Relaxed structures: LaRhAl5

In LaRhAl5, one Al atom in 20 (3-fold site) was replaced by Zn, Ga or Hg. All runs used one cell of 28 atoms, in which the atoms and the lattice relaxed.

LaRhAl5 (P4/mmm), relaxed in PBEsol:
{"group": "P4/mmm", "cell": {"a": 4.334, "c": 7.076}, "sites": [["Al", "1c", 0.5, 0.5, 0], ["Al", "4i", 0, 0.5, 0.3113], ["La", "1a", 0, 0, 0], ["Rh", "1b", 0, 0, 0.5]]}

LaRhAl5 (P4/mmm), relaxed in r2SCAN+SOC:
{"group": "P4/mmm", "cell": {"a": 4.36, "c": 7.111}, "sites": [["Al", "1c", 0.5, 0.5, 0], ["Al", "4i", 0, 0.5, 0.3129], ["La", "1a", 0, 0, 0], ["Rh", "1b", 0, 0, 0.5]]}

LaRhAl5 (P4/mmm), relaxed in HSE06:
{"group": "P4/mmm", "cell": {"a": 4.35, "c": 7.108}, "sites": [["Al", "1c", 0.5, 0.5, 0], ["Al", "4i", 0, 0.5, 0.3134], ["La", "1a", 0, 0, 0], ["Rh", "1b", 0, 0, 0.5]]}

Zn substituting for Al (3-fold site) in LaRhAl5 (P4/mmm), 1 in 20, relaxed in r2SCAN:
28
Lattice="0 8.7364 0 -8.7114 0 0 4.3557 4.3682 7.1153" pbc="T T T"
La -4.356 4.376 0.005
La -4.356 8.728 0.005
Al -4.356 2.184 2.231
Zn 0 2.184 2.18
Al -6.551 4.346 2.238
Al -2.161 4.346 2.238
Al -4.356 6.552 2.233
Al 0 6.552 2.233
Al -6.551 8.759 2.238
Al -2.161 8.759 2.238
Rh -4.356 4.366 3.558
Rh 0 4.41 3.584
Rh -4.356 8.739 3.558
Rh 0 8.695 3.584
Al 0 10.92 4.804
Al -2.177 4.375 4.893
Al 2.177 4.375 4.893
Al -4.356 6.552 4.893
Al 0 6.552 4.901
Al -2.177 8.729 4.893
Al 2.177 8.729 4.893
Al -4.356 10.92 4.892
Al -2.175 6.552 7.102
Al 2.175 6.552 7.102
La 4.356 8.741 7.114
Al -2.184 10.92 7.114
Al 2.184 10.92 7.114
La 4.356 13.1 7.114

Zn substituting for Al (3-fold site) in LaRhAl5 (P4/mmm), 1 in 20, relaxed in PBEsol:
28
Lattice="0 8.6803 0 -8.6568 0 0 4.3284 4.3401 7.0781" pbc="T T T"
La -4.328 4.348 0.004
La 0 4.344 -0.001
La -4.328 8.673 0.004
La 0 8.676 -0.001
Al -4.328 2.17 2.204
Zn 0 2.17 2.157
Al -6.51 4.31 2.213
Al -2.147 4.31 2.213
Al -4.328 6.51 2.208
Al 0 6.51 2.207
Al -6.51 8.71 2.213
Al -2.147 8.71 2.213
Rh -4.328 4.338 3.538
Rh -4.328 8.683 3.538
Rh 0 4.379 3.564
Rh 0 8.641 3.564
Al 0 10.85 4.792
Al -2.164 4.347 4.88
Al 2.164 4.347 4.88
Al -4.328 6.51 4.879
Al 0 6.51 4.889
Al -2.164 8.674 4.88
Al 2.164 8.674 4.88
Al -4.328 10.85 4.878
Al -2.163 6.51 7.072
Al 2.163 6.51 7.072
Al -2.17 10.85 7.077
Al 2.17 10.85 7.077

Zn substituting for Al (3-fold site) in LaRhAl5 (P4/mmm), 1 in 20, relaxed in r2SCAN+SOC:
28
Lattice="0 8.7367 0 -8.7122 0 0 4.3561 4.3683 7.1132" pbc="T T T"
La -4.356 4.376 0.005
La -4.356 8.729 0.005
Al -4.356 2.184 2.23
Zn 0 2.184 2.18
Al -6.551 4.346 2.237
Al -2.161 4.346 2.237
Al -4.356 6.553 2.232
Al 0 6.553 2.232
Al -6.551 8.759 2.237
Al -2.161 8.759 2.237
Rh -4.356 4.366 3.557
Rh 0 4.41 3.583
Rh -4.356 8.739 3.557
Rh 0 8.695 3.583
Al 0 10.921 4.803
Al -2.178 4.375 4.892
Al 2.178 4.375 4.892
Al -4.356 6.553 4.892
Al 0 6.553 4.9
Al -2.178 8.73 4.892
Al 2.178 8.73 4.892
Al -4.356 10.921 4.891
Al -2.175 6.553 7.1
Al 2.175 6.553 7.1
La 4.356 8.741 7.112
Al -2.184 10.921 7.11
Al 2.184 10.921 7.11
La 4.356 13.101 7.112

Zn substituting for Al (3-fold site) in LaRhAl5 (P4/mmm), 1 in 20, relaxed in HSE06:
28
Lattice="0 8.7205 0 -8.6899 0 0 4.3449 4.3603 7.1176" pbc="T T T"
La -4.345 4.367 0.006
La -4.345 8.713 0.006
Al -4.345 2.18 2.235
Zn 0 2.18 2.182
Al -6.537 4.342 2.243
Al -2.153 4.342 2.243
Al -4.345 6.54 2.237
Al 0 6.54 2.239
Al -6.537 8.739 2.243
Al -2.153 8.739 2.243
Rh -4.345 4.358 3.558
Rh 0 4.407 3.591
Rh -4.345 8.722 3.558
Rh 0 8.674 3.591
Al 0 10.901 4.809
Al -2.172 4.367 4.892
Al 2.172 4.367 4.892
Al -4.345 6.54 4.89
Al 0 6.54 4.902
Al -2.172 8.714 4.892
Al 2.172 8.714 4.892
Al -4.345 10.901 4.888
Al -2.171 6.54 7.102
Al 2.171 6.54 7.102
La -4.345 8.73 7.112
Al -2.176 10.901 7.112
Al 2.176 10.901 7.112
La -4.345 13.071 7.112

Ga substituting for Al (3-fold site) in LaRhAl5 (P4/mmm), 1 in 20, relaxed in r2SCAN:
28
Lattice="0 8.7253 0 -8.7237 0 0 4.3618 4.3626 7.1046" pbc="T T T"
La 0 0.014 0.014
La 0 4.348 0.014
La -4.362 4.368 0
La -4.362 8.72 0
Al -4.362 2.181 2.226
Ga 0 2.181 2.188
Al -6.536 4.379 2.23
Al -2.188 4.379 2.23
Al -4.362 6.544 2.229
Al 0 6.544 2.225
Al -6.536 8.709 2.23
Al -2.188 8.709 2.23
Rh -4.362 4.362 3.559
Rh 0 4.375 3.557
Rh -4.362 8.726 3.559
Rh 0 8.713 3.557
Al 0 10.907 4.846
Al -2.181 4.364 4.888
Al 2.181 4.364 4.888
Al -4.362 6.544 4.889
Al 0 6.544 4.882
Al -2.181 8.724 4.888
Al 2.181 8.724 4.888
Al -4.362 10.907 4.89
Al -2.163 6.544 7.075
Al 2.163 6.544 7.075
Al -2.189 10.907 7.104
Al 2.189 10.907 7.104

Ga substituting for Al (3-fold site) in LaRhAl5 (P4/mmm), 1 in 20, relaxed in PBEsol:
28
Lattice="0 8.6721 0 -8.6701 0 0 4.335 4.336 7.0671" pbc="T T T"
La 0 0.014 0.014
La -4.335 4.341 0
La 0 4.322 0.014
Al -6.51 6.504 0
Al -2.16 6.504 0
La -4.335 8.667 0
Al -4.335 2.168 2.203
Ga 0 2.168 2.164
Al -6.497 4.349 2.206
Al -2.173 4.349 2.206
Al -4.335 6.504 2.205
Al 0 6.504 2.202
Al -6.497 8.659 2.206
Al -2.173 8.659 2.206
Rh -4.335 4.335 3.54
Rh 0 4.346 3.537
Rh -4.335 8.673 3.54
Rh 0 8.662 3.537
Al 0 10.84 4.832
Al -2.168 4.338 4.873
Al 2.168 4.338 4.873
Al -4.335 6.504 4.873
Al 0 6.504 4.867
Al -2.168 8.67 4.873
Al 2.168 8.67 4.873
Al -4.335 10.84 4.875
Al -2.152 6.504 7.044
Al 2.152 6.504 7.044

Ga substituting for Al (3-fold site) in LaRhAl5 (P4/mmm), 1 in 20, relaxed in r2SCAN+SOC:
28
Lattice="0 8.7236 0 -8.7222 0 0 4.3611 4.3618 7.1046" pbc="T T T"
La 0 0.014 0.014
La 0 4.348 0.014
La -4.361 4.367 0
La -4.361 8.718 0
Al -4.361 2.181 2.227
Ga 0 2.181 2.189
Al -6.535 4.377 2.23
Al -2.188 4.377 2.23
Al -4.361 6.543 2.229
Al 0 6.543 2.225
Al -6.535 8.708 2.23
Al -2.188 8.708 2.23
Rh -4.361 4.361 3.559
Rh 0 4.375 3.557
Rh -4.361 8.724 3.559
Rh 0 8.711 3.557
Al 0 10.904 4.846
Al -2.181 4.362 4.888
Al 2.181 4.362 4.888
Al -4.361 6.543 4.889
Al 0 6.543 4.882
Al -2.181 8.723 4.888
Al 2.181 8.723 4.888
Al -4.361 10.904 4.889
Al -2.163 6.543 7.077
Al 2.163 6.543 7.077
Al -2.188 10.904 7.102
Al 2.189 10.904 7.102

Ga substituting for Al (3-fold site) in LaRhAl5 (P4/mmm), 1 in 20, relaxed in HSE06:
28
Lattice="0 8.7061 0 -8.7019 0 0 4.351 4.3531 7.1024" pbc="T T T"
La 0 0.011 0.012
La 0 4.342 0.012
La -4.351 4.358 0
La -4.351 8.702 0
Al -4.351 2.177 2.229
Ga 0 2.177 2.187
Al -6.521 4.368 2.232
Al -2.181 4.368 2.232
Al -4.351 6.53 2.231
Al 0 6.53 2.228
Al -6.521 8.691 2.232
Al -2.181 8.691 2.232
Rh -4.351 4.353 3.557
Rh 0 4.367 3.557
Rh -4.351 8.707 3.557
Rh 0 8.692 3.557
Al 0 10.883 4.843
Al -2.176 4.354 4.883
Al 2.176 4.354 4.883
Al -4.351 6.53 4.884
Al 0 6.53 4.878
Al -2.176 8.705 4.883
Al 2.176 8.705 4.883
Al -4.351 10.883 4.883
Al -2.161 6.53 7.079
Al 2.161 6.53 7.079
Al -2.182 10.883 7.1
Al 2.182 10.883 7.1

Hg substituting for Al (3-fold site) in LaRhAl5 (P4/mmm), 1 in 20, relaxed in r2SCAN:
28
Lattice="0 8.8133 0 -8.7058 0 0 4.3529 4.4067 7.1522" pbc="T T T"
La -4.353 4.413 0.015
La -4.353 8.807 0.015
Hg 0 2.203 2.118
Al -4.353 2.203 2.245
Al -6.546 4.452 2.265
Al -2.16 4.452 2.265
Al -4.353 6.61 2.251
Al 0 6.61 2.264
Al -6.546 8.768 2.265
Al -2.16 8.768 2.265
Rh -4.353 4.407 3.575
Rh -4.353 8.813 3.575
Rh 0 4.505 3.653
Rh 0 8.715 3.653
Al -2.178 4.419 4.925
Al 2.178 4.419 4.925
Al -4.353 6.61 4.919
Al -2.178 8.801 4.925
Al 2.178 8.801 4.925
Al -4.353 11.017 4.898
Al 0 11.017 4.86
Al 0 6.61 4.954
Al -2.165 6.61 7.073
Al 2.165 6.61 7.073
La -4.353 8.849 7.126
Al -2.171 11.017 7.139
Al 2.171 11.017 7.139
La -4.353 13.185 7.126

Hg substituting for Al (3-fold site) in LaRhAl5 (P4/mmm), 1 in 20, relaxed in PBEsol:
28
Lattice="0 8.7551 0 -8.6467 0 0 4.3234 4.3776 7.1132" pbc="T T T"
La -4.323 4.384 0.014
La -4.323 8.749 0.014
Hg 0 2.189 2.095
Al -4.323 2.189 2.215
Al -6.504 4.409 2.236
Al -2.143 4.409 2.236
Al -4.323 6.566 2.224
Al 0 6.566 2.238
Al -6.504 8.724 2.236
Al -2.143 8.724 2.236
Rh -4.323 4.377 3.554
Rh 0 4.47 3.632
Rh 0 8.663 3.632
Rh -4.323 8.755 3.554
Al 0 10.944 4.84
Al -2.165 4.389 4.909
Al 2.165 4.389 4.909
Al -4.323 6.566 4.902
Al 0 6.566 4.94
Al -2.165 8.743 4.909
Al 2.165 8.743 4.909
Al -4.323 10.944 4.879
Al -2.154 6.566 7.059
Al 2.154 6.566 7.059
La -4.323 8.791 7.087
Al -2.155 10.944 7.104
Al 2.155 10.944 7.104
La -4.323 13.097 7.087

Hg substituting for Al (3-fold site) in LaRhAl5 (P4/mmm), 1 in 20, relaxed in r2SCAN+SOC:
28
Lattice="0 8.8106 0 -8.7046 0 0 4.3523 4.4053 7.148" pbc="T T T"
La -4.352 4.412 0.014
La -4.352 8.804 0.014
Hg 0 2.203 2.117
Al -4.352 2.203 2.242
Al -4.352 6.608 2.249
Al -6.546 4.443 2.263
Al -2.159 4.443 2.263
Al 0 6.608 2.263
Al -6.546 8.773 2.263
Al -2.159 8.773 2.263
Rh -4.352 4.405 3.573
Rh 0 4.502 3.65
Rh 0 8.714 3.65
Rh -4.352 8.811 3.573
Al 0 11.013 4.85
Al -2.179 4.418 4.923
Al 2.179 4.418 4.923
Al -4.352 6.608 4.916
Al -2.179 8.798 4.923
Al 2.179 8.798 4.923
Al -4.352 11.013 4.896
Al 0 6.608 4.95
Al -2.166 6.608 7.079
Al 2.166 6.608 7.079
La -4.352 8.845 7.123
Al -2.172 11.013 7.134
Al 2.172 11.013 7.134
La -4.352 13.182 7.123

Hg substituting for Al (3-fold site) in LaRhAl5 (P4/mmm), 1 in 20, relaxed in HSE06:
28
Lattice="0 8.7932 0 -8.6816 0 0 4.3408 4.3966 7.1513" pbc="T T T"
La -4.341 4.403 0.016
La -4.341 8.787 0.016
Hg 0 2.198 2.117
Al -4.341 2.198 2.246
Al -6.532 4.436 2.268
Al -2.15 4.436 2.268
Al -4.341 6.595 2.253
Al 0 6.595 2.269
Al -6.532 8.754 2.268
Al -2.15 8.754 2.268
Rh -4.341 4.397 3.573
Rh -4.341 8.793 3.573
Rh 0 4.496 3.655
Rh 0 8.694 3.655
Al -2.173 4.409 4.922
Al 2.173 4.409 4.922
Al -4.341 6.595 4.913
Al -2.173 8.78 4.922
Al 2.173 8.78 4.922
Al -4.341 10.991 4.891
Al 0 10.991 4.853
Al 0 6.595 4.951
Al -2.164 6.595 7.086
Al 2.164 6.595 7.086
La -4.341 8.831 7.122
Al -2.164 10.991 7.133
Al 2.164 10.991 7.133
La -4.341 13.152 7.122
